Relaxed structures: Zn3GaAlN4

The amount of Ge in Zn3GaAlN4 was varied, by putting it in place of one Al atom in cells of 54 and 36 atoms. In each cell the atoms and the lattice relaxed.

Zn3GaAlN4 (Cc), relaxed in r2SCAN+D3(BJ):
{"group": "Cc", "cell": {"a": 14.087, "b": 6.428, "c": 5.629, "beta": 100.13}, "sites": [["Al", "4a", 0.3175, 0.12, 0.9519], ["Ga", "4a", 0.1823, 0.3771, 0.0484], ["N", "4a", 0.1282, 0.3905, 0.3435], ["N", "4a", 0.1802, 0.1212, 0.8748], ["N", "4a", 0.3261, 0.3704, 0.1221], ["N", "4a", 0.3673, 0.1048, 0.6589], ["Zn", "4a", 0.1484, 0.1285, 0.5304], ["Zn", "4a", 0.3521, 0.3721, 0.47], ["Zn", "4a", 0.4979, 0.0973, 0.7501]]}

Zn3GaAlN4 (Cc), relaxed in HSE06:
{"group": "Cc", "cell": {"a": 14.303, "b": 6.456, "c": 5.652, "beta": 100.18}, "sites": [["Al", "4a", 0.3176, 0.1205, 0.9542], ["Ga", "4a", 0.1821, 0.3765, 0.0459], ["N", "4a", 0.1274, 0.3913, 0.3399], ["N", "4a", 0.1822, 0.1211, 0.8734], ["N", "4a", 0.3238, 0.3708, 0.1233], ["N", "4a", 0.3683, 0.1039, 0.6626], ["Zn", "4a", 0.1514, 0.1294, 0.5287], ["Zn", "4a", 0.3494, 0.3714, 0.4714], ["Zn", "4a", 0.4979, 0.0982, 0.7507]]}

Ge substituting for Al in Zn3GaAlN4 (Cc), 16.7% Ge, relaxed in r2SCAN:
54
Lattice="-0.6497 -6.4442 5.6015 6.5146 3.2107 5.0476 -7.8439 3.2327 6.1507" pbc="T T T"
Zn 1.805 0.829 2.772
N -2.955 0.835 3.702
Zn -0.525 -2.592 4.207
N 1.284 -2.521 4.533
N 2.056 0.769 4.667
Al 3.935 0.771 5.01
Al -3.241 -2.441 5.56
Zn 1.484 -0.828 5.573
Zn -2.787 0.802 5.614
Ga 1.925 2.415 5.64
N 3.904 2.385 5.953
Zn -5.723 2.372 6.126
N -3.275 -0.826 6.511
N -2.663 -3.878 6.697
N -2.676 2.568 6.669
Zn -0.854 -3.85 7.015
Zn -0.85 2.571 6.998
N 0.956 -3.931 7.336
N 0.947 2.507 7.332
N 1.73 -0.783 7.472
Al 3.609 -0.778 7.81
N -6.23 -0.695 7.89
Zn 4.055 2.385 7.88
N -5.463 2.457 8.016
Al -3.584 -4.01 8.351
Ga 1.601 -2.427 8.442
Zn -3.102 -0.793 8.422
Zn 1.144 0.815 8.371
Al -3.595 2.459 8.372
Ga 1.579 4.002 8.44
N 3.582 -2.399 8.748
Zn -6.032 -2.389 8.892
N 4.184 0.666 8.934
Ga -5.596 0.805 8.988
N -3.613 0.84 9.302
N -2.997 -2.541 9.502
N -2.998 3.892 9.478
Zn -1.161 -2.59 9.777
Zn -1.191 3.852 9.799
N 0.633 -2.528 10.137
N 0.611 3.916 10.135
N 1.392 0.771 10.274
Zn 3.737 -2.402 10.683
N -5.756 -2.439 10.828
Ge -3.899 -2.432 11.164
Zn 0.83 -0.838 11.166
Zn -3.447 0.857 11.219
Ga 1.254 2.415 11.241
Ga -5.952 -0.764 11.799
N -3.933 -0.826 12.107
N -3.326 2.551 12.28
Zn -1.522 2.584 12.619
N 1.053 -0.788 13.076
Zn -3.77 -0.825 14.066

Ge substituting for Al in Zn3GaAlN4 (Cc), 16.7% Ge, relaxed in PBEsol:
54
Lattice="-0.6567 -6.4275 5.5968 6.5297 3.2 5.0342 -7.8795 3.2267 6.154" pbc="T T T"
Zn 1.829 0.831 2.756
N -2.982 0.827 3.716
Zn -0.531 -2.594 4.205
N 1.276 -2.513 4.52
N 2.065 0.762 4.648
Al 3.947 0.77 5.004
Al -3.254 -2.432 5.562
Zn 1.505 -0.833 5.555
Zn -2.829 0.808 5.623
Ga 1.921 2.407 5.627
N 3.898 2.385 5.957
Zn -5.727 2.361 6.117
N -3.307 -0.816 6.522
N -2.669 -3.871 6.699
N -2.685 2.558 6.67
Zn -0.863 -3.834 7.01
Zn -0.861 2.583 6.991
N 0.944 -3.925 7.32
N 0.934 2.496 7.315
N 1.734 -0.779 7.45
Al 3.617 -0.778 7.801
N -6.267 -0.695 7.883
Zn 4.037 2.373 7.877
N -5.486 2.456 8.003
Zn 1.161 0.818 8.35
Al -3.601 -4 8.351
Ga 1.593 -2.422 8.427
Zn -3.15 -0.798 8.428
Al -3.615 2.452 8.371
Ga 1.569 3.991 8.424
N 3.574 -2.4 8.749
Zn -6.037 -2.376 8.88
N 4.197 0.669 8.925
Ga -5.632 0.805 8.982
N -3.649 0.831 9.311
N -3.008 -2.527 9.5
N -3.011 3.888 9.477
Zn -1.176 -2.595 9.777
Zn -1.208 3.829 9.79
N 0.618 -2.52 10.118
N 0.592 3.907 10.115
N 1.39 0.764 10.248
Zn 3.717 -2.391 10.678
N -5.782 -2.435 10.811
Zn 0.837 -0.842 11.143
Ge -3.921 -2.42 11.162
Zn -3.492 0.861 11.221
Ga 1.238 2.406 11.223
Ga -5.991 -0.762 11.789
N -3.976 -0.812 12.115
N -3.344 2.541 12.277
Zn -1.542 2.583 12.606
N 1.048 -0.784 13.048
Zn -3.824 -0.827 14.066

Ge substituting for Al in Zn3GaAlN4 (Cc), 16.7% Ge, relaxed in r2SCAN+D3(BJ):
54
Lattice="-0.6134 -6.4271 5.5896 6.468 3.2005 5.0718 -7.7304 3.2269 6.1032" pbc="T T T"
Zn 1.773 0.822 2.799
N -2.881 0.838 3.663
Zn -0.498 -2.596 4.202
N 1.298 -2.514 4.561
N 2.034 0.769 4.689
Al 3.914 0.765 5.003
Al -3.183 -2.435 5.518
Zn 1.468 -0.824 5.595
Zn -2.703 0.8 5.57
Ga 1.936 2.413 5.659
N 3.916 2.376 5.944
Zn -5.67 2.374 6.111
N -3.188 -0.824 6.465
N -2.606 -3.868 6.645
N -2.618 2.559 6.619
Zn -0.81 -3.825 7.006
Zn -0.808 2.563 6.989
N 0.988 -3.923 7.359
N 0.977 2.498 7.353
N 1.728 -0.784 7.487
Al 3.605 -0.772 7.798
N -6.122 -0.695 7.877
Zn 4.074 2.381 7.865
N -5.389 2.449 7.995
Al -3.507 -3.992 8.304
Al -3.52 2.456 8.323
Zn -2.987 -0.785 8.37
Zn 1.135 0.806 8.386
Ga 1.631 -2.425 8.457
Ga 1.607 3.987 8.455
N 3.612 -2.389 8.733
Zn -5.959 -2.387 8.875
N 4.179 0.668 8.913
Ga -5.488 0.799 8.965
N -3.506 0.841 9.25
N -2.922 -2.53 9.446
N -2.926 3.887 9.42
Zn -1.095 -2.583 9.734
Zn -1.133 3.84 9.777
N 0.681 -2.521 10.153
N 0.655 3.906 10.151
N 1.403 0.77 10.282
Zn 3.782 -2.397 10.663
N -5.663 -2.429 10.801
Ge -3.804 -2.427 11.11
Zn 0.852 -0.836 11.177
Zn -3.332 0.854 11.162
Ga 1.297 2.411 11.249
Ga -5.828 -0.759 11.771
N -3.809 -0.824 12.051
N -3.236 2.543 12.216
Zn -1.447 2.583 12.593
N 1.083 -0.789 13.08
Zn -3.634 -0.816 14.004

Ge substituting for Al in Zn3GaAlN4 (Cc), 16.7% Ge, relaxed in HSE06:
54
Lattice="-0.6161 -6.4577 5.6162 6.5697 3.2174 5.1062 -7.8336 3.2407 6.1225" pbc="T T T"
Zn 1.843 0.832 2.809
N -2.949 0.838 3.682
Zn -0.5 -2.598 4.221
N 1.312 -2.533 4.572
N 2.097 0.773 4.71
Al 3.976 0.773 5.044
Al -3.221 -2.445 5.551
Zn 1.541 -0.835 5.617
Zn -2.779 0.809 5.598
Ga 1.969 2.421 5.68
N 3.947 2.39 5.984
Zn -5.691 2.375 6.128
N -3.252 -0.827 6.498
N -2.622 -3.882 6.689
N -2.638 2.582 6.658
Zn -0.812 -3.864 7.033
Zn -0.811 2.591 7.023
N 1.001 -3.937 7.381
N 0.988 2.517 7.378
N 1.788 -0.787 7.521
Al 3.667 -0.779 7.851
N -6.209 -0.694 7.894
Zn 4.107 2.388 7.914
N -5.428 2.46 8.023
Al -3.547 -4.018 8.349
Zn -3.077 -0.797 8.413
Zn 1.218 0.822 8.422
Al -3.561 2.466 8.371
Ga 1.663 -2.433 8.489
Ga 1.64 4.011 8.487
N 3.644 -2.404 8.785
Zn -5.985 -2.391 8.902
N 4.263 0.665 8.977
Ga -5.558 0.806 8.992
N -3.574 0.843 9.297
N -2.941 -2.547 9.507
N -2.944 3.899 9.477
Zn -1.102 -2.594 9.811
Zn -1.135 3.861 9.829
N 0.694 -2.536 10.189
N 0.67 3.921 10.189
N 1.468 0.776 10.33
Zn 3.806 -2.404 10.724
N -5.698 -2.443 10.842
Ge -3.845 -2.438 11.169
Zn 0.919 -0.842 11.226
Zn -3.398 0.862 11.218
Ga 1.331 2.42 11.296
Ga -5.894 -0.766 11.81
N -3.877 -0.831 12.106
N -3.254 2.56 12.286
Zn -1.449 2.59 12.653
N 1.146 -0.79 13.141
Zn -3.706 -0.828 14.07

Ge substituting for Al in Zn3GaAlN4 (Cc), 25% Ge, relaxed in r2SCAN:
36
Lattice="7.2128 3.2216 -0.5605 -0.6669 6.4353 5.5924 -0.6722 -6.4383 5.5951" pbc="T T T"
N 4.575 2.388 0.357
N 1.608 2.518 1.719
N 2.411 -0.775 1.863
Al 4.278 -0.784 2.199
Zn 4.799 2.438 2.268
Zn 1.768 0.813 2.73
Ga 2.245 4.011 2.824
N 4.217 4.048 3.153
N 4.862 0.672 3.35
Zn 6.708 0.709 3.564
Zn 6.674 7.015 3.635
N 1.291 -2.517 4.518
N 1.271 3.919 4.517
N 2.094 0.776 4.659
Ge 3.951 0.78 5
Al 3.947 7.209 5.006
Zn 4.398 -2.423 5.059
Zn 4.412 4.071 5.067
Ga 1.919 -4.018 5.631
Zn 1.463 -0.848 5.559
Ga 1.89 2.444 5.629
Zn 1.488 5.605 5.552
N 3.909 2.389 5.947
N 4.514 -0.665 6.114
N 4.54 5.769 6.137
Zn 6.334 -0.683 6.484
Zn 6.353 5.857 6.458
N 0.956 2.518 7.319
N 1.715 -0.772 7.45
Al 3.585 -0.776 7.812
Zn 4.058 2.372 7.9
Zn 1.154 0.835 8.356
Ga 1.596 4.016 8.423
N 3.585 4.041 8.73
N 4.187 0.658 8.922
N 1.396 0.769 10.255

Ge substituting for Al in Zn3GaAlN4 (Cc), 25% Ge, relaxed in PBEsol:
36
Lattice="7.2347 3.2153 -0.5695 -0.674 6.4177 5.5884 -0.6832 -6.4216 5.5917" pbc="T T T"
N 4.582 2.39 0.363
N 1.608 2.511 1.708
N 2.415 -0.766 1.846
Al 4.288 -0.781 2.194
Zn 4.79 2.423 2.268
Zn 1.79 0.819 2.718
Ga 2.248 4.001 2.816
N 4.22 4.028 3.159
N 4.879 0.677 3.344
Zn 6.722 0.69 3.54
Zn 6.695 6.982 3.618
N 1.278 -2.506 4.506
N 1.266 3.914 4.505
N 2.095 0.771 4.642
Ge 3.958 0.781 4.996
Al 3.96 7.192 4.999
Zn 4.381 -2.409 5.058
Zn 4.395 4.067 5.068
Zn 1.482 -0.852 5.545
Zn 1.509 5.587 5.534
Ga 1.913 -4.006 5.62
Ga 1.884 2.438 5.618
N 3.9 2.391 5.952
N 4.532 -0.669 6.108
N 4.554 5.749 6.131
Zn 6.345 -0.671 6.483
Zn 6.362 5.859 6.453
N 0.943 2.509 7.306
N 1.72 -0.767 7.431
Al 3.595 -0.778 7.805
Zn 4.037 2.36 7.898
Zn 1.172 0.839 8.337
Ga 1.583 4.008 8.409
N 3.57 4.025 8.73
N 4.199 0.66 8.914
N 1.394 0.766 10.232

Ge substituting for Al in Zn3GaAlN4 (Cc), 25% Ge, relaxed in r2SCAN+D3(BJ):
36
Lattice="7.1433 3.2102 -0.5412 -0.6487 6.4173 5.579 -0.6497 -6.42 5.5819" pbc="T T T"
N 4.552 2.377 0.356
N 1.598 2.506 1.738
N 2.38 -0.776 1.878
Al 4.246 -0.777 2.194
Zn 4.796 2.437 2.261
Zn 1.721 0.8 2.745
Ga 2.23 3.993 2.836
N 4.197 4.038 3.144
N 4.824 0.673 3.337
Zn 6.66 0.718 3.572
Zn 6.616 6.978 3.644
N 1.301 -2.51 4.531
N 1.27 3.908 4.53
N 2.069 0.776 4.665
Zn 4.392 -2.419 5.046
Ge 3.926 0.775 4.986
Al 3.917 7.185 4.993
Zn 4.407 4.057 5.052
Ga 1.919 -4.006 5.64
Zn 1.437 -0.84 5.564
Ga 1.89 2.439 5.635
Zn 1.462 5.59 5.56
N 3.908 2.38 5.931
N 4.479 -0.668 6.094
N 4.51 5.751 6.117
Zn 6.287 -0.691 6.489
Zn 6.312 5.844 6.456
N 0.972 2.509 7.327
N 1.693 -0.774 7.45
Al 3.564 -0.773 7.791
Zn 4.062 2.367 7.878
Zn 1.141 0.828 8.358
Ga 1.61 4.001 8.424
N 3.599 4.033 8.708
N 4.163 0.657 8.894
N 1.388 0.768 10.25
